Relaxed structures: CoCuAl

In CoCuAl at 12 GPa, every Co atom was replaced by Mo, Rh or Ir. Each began in the structure of CoCuAl, and the atoms and the lattice relaxed at 12 GPa within its symmetry.

CoCuAl (Imma), at 12 GPa, spin-polarized, relaxed in PBE (SIESTA):
{"group": "Imma", "cell": {"a": 4.557, "b": 4.684, "c": 6.709}, "sites": [["Al", "4e", 0, 0.25, 0.8694], ["Co", "4b", 0, 0, 0.5], ["Cu", "4c", 0.25, 0.25, 0.25]]}

MoCuAl (Imma), at 12 GPa, relaxed in PBEsol (Quantum ESPRESSO):
{"group": "Imma", "cell": {"a": 4.66, "b": 4.672, "c": 7.649}, "sites": [["Al", "4e", 0, 0.25, 0.6062], ["Cu", "4a", 0, 0, 0], ["Mo", "4c", 0.25, 0.25, 0.25]]}

MoCuAl (Imma), at 12 GPa, relaxed in PBE (SIESTA):
{"group": "Imma", "cell": {"a": 4.729, "b": 4.73, "c": 7.72}, "sites": [["Al", "4e", 0, 0.25, 0.8567], ["Cu", "4c", 0.25, 0.25, 0.25], ["Mo", "4b", 0, 0, 0.5]]}

RhCuAl (Imma), at 12 GPa, relaxed in PBEsol (Quantum ESPRESSO):
{"group": "Imma", "cell": {"a": 4.469, "b": 5.337, "c": 6.523}, "sites": [["Al", "4e", 0, 0.25, 0.1252], ["Cu", "4d", 0.25, 0.25, 0.75], ["Rh", "4b", 0, 0, 0.5]]}

RhCuAl (Imma), at 12 GPa, relaxed in PBE (SIESTA):
{"group": "Imma", "cell": {"a": 4.525, "b": 5.387, "c": 6.621}, "sites": [["Al", "4e", 0, 0.25, 0.1271], ["Cu", "4d", 0.25, 0.25, 0.75], ["Rh", "4b", 0, 0, 0.5]]}

IrCuAl (Imma), at 12 GPa, relaxed in PBEsol (Quantum ESPRESSO):
{"group": "Imma", "cell": {"a": 4.462, "b": 5.345, "c": 6.64}, "sites": [["Al", "4e", 0, 0.25, 0.1253], ["Cu", "4d", 0.25, 0.25, 0.75], ["Ir", "4b", 0, 0, 0.5]]}

IrCuAl (Imma), at 12 GPa, relaxed in PBE (SIESTA):
{"group": "Imma", "cell": {"a": 4.509, "b": 5.367, "c": 6.775}, "sites": [["Al", "4e", 0, 0.25, 0.1271], ["Cu", "4d", 0.25, 0.25, 0.75], ["Ir", "4b", 0, 0, 0.5]]}
